Crystal record: Sr2HFCl2 (P-4m2)

The starting structure is a calculated one from the Open Quantum Materials Database.

We optimised the atoms and lattice with plane-wave r2SCAN in our DFT code, keeping the symmetry. We then ran RPA@r2SCAN (VASP) on the result. For comparison we relaxed it with the hybrid HSE06 (VASP) and PBEsol (our DFT code).

Computing times, on virtual CPUs of a shared AMD EPYC server
Method | k-points | One run
r2SCAN (our DFT code) | 6×6×4 | 25 s on 1 CPU
PBEsol (our DFT code) | 6×6×4 | 16 s on 1 CPU
TPSS (VASP) | 6×6×4 | not given
HSE12 (our DFT code) | 4×4×3 | 42 s on 1 CPU
HSE06 (VASP) | 4×4×3 | not given
RPA@r2SCAN (VASP) | n/a | not given
One run is the wall time to compute the 6-atom cell from scratch, at fixed geometry with those k-points, plus any analysis of its bands, orbitals and charges, which differs between methods. Semilocal runs correct the energies, forces and stresses of HSE12 (our DFT code) and HSE06 (VASP) for a coarse k-mesh, and a single run's time leaves them out. The RPA's time for a cell covers about twenty starts of its program, on the primitive cell and several k-meshes, which count as one run.

The RPA's numerical error is about 5 meV per atom in a crystal with a clear gap and 15 in one without, or at times three times that, so it doesn't resolve smaller differences. The HSE06 k-mesh is coarse, which can put its gap about 0.05 eV off.

data_Sr2HFCl2
_symmetry_space_group_name_H-M 'P-4m2'
_symmetry_Int_Tables_number 115
_cell_length_a 4.12
_cell_length_b 4.12
_cell_length_c 6.955
_cell_angle_alpha 90
_cell_angle_beta 90
_cell_angle_gamma 90
loop_
_atom_site_label
_atom_site_fract_x
_atom_site_fract_y
_atom_site_fract_z
H1 0 0 0
F1 0.5 0.5 0
Cl1 0.5 0 0.3527
Sr1 0 0.5 0.2001

At 0 K, r2SCAN finds no imaginary vibration at the zone centre.

Property | r2SCAN | HSE06 | PBEsol | RPA@r2SCAN
Band gap (eV) | 4.91 | 5.59 | 4.16 | n/a
Formation energy (eV/atom) | −2.715 | −2.534 | −2.478 | −2.693
Volume per atom (Å³) | 19.67 | 19.89 | 19.01 | n/a
Mean static permittivity | 8.4 | n/a | 8.9 | n/a
Bulk modulus (GPa) | n/a | n/a | 49 | n/a
Harmonic-mean electron mass (m_e) | 0.532 | 0.504 | 0.506 | n/a
Mean electronic permittivity | 3.03 | n/a | 3.33 | n/a
Shear modulus (GPa) | n/a | n/a | 26 | n/a

In r2SCAN the gap is direct; the valence edge is mainly H s and Cl p; the conduction edge is mainly Sr d. The cohesive energies that follow leave out zero-point motion and spin-orbit coupling. Auxiliary-field quantum Monte Carlo (AFQMC, in our DFT code with VASP) gives a cohesive energy of 4.27 ± 0.08 eV/atom at the r2SCAN geometry, while PBEsol gives 4.22, r2SCAN gives 4.27, Hartree-Fock gives 3.28 and the RPA on Hartree-Fock's orbitals gives 4.10.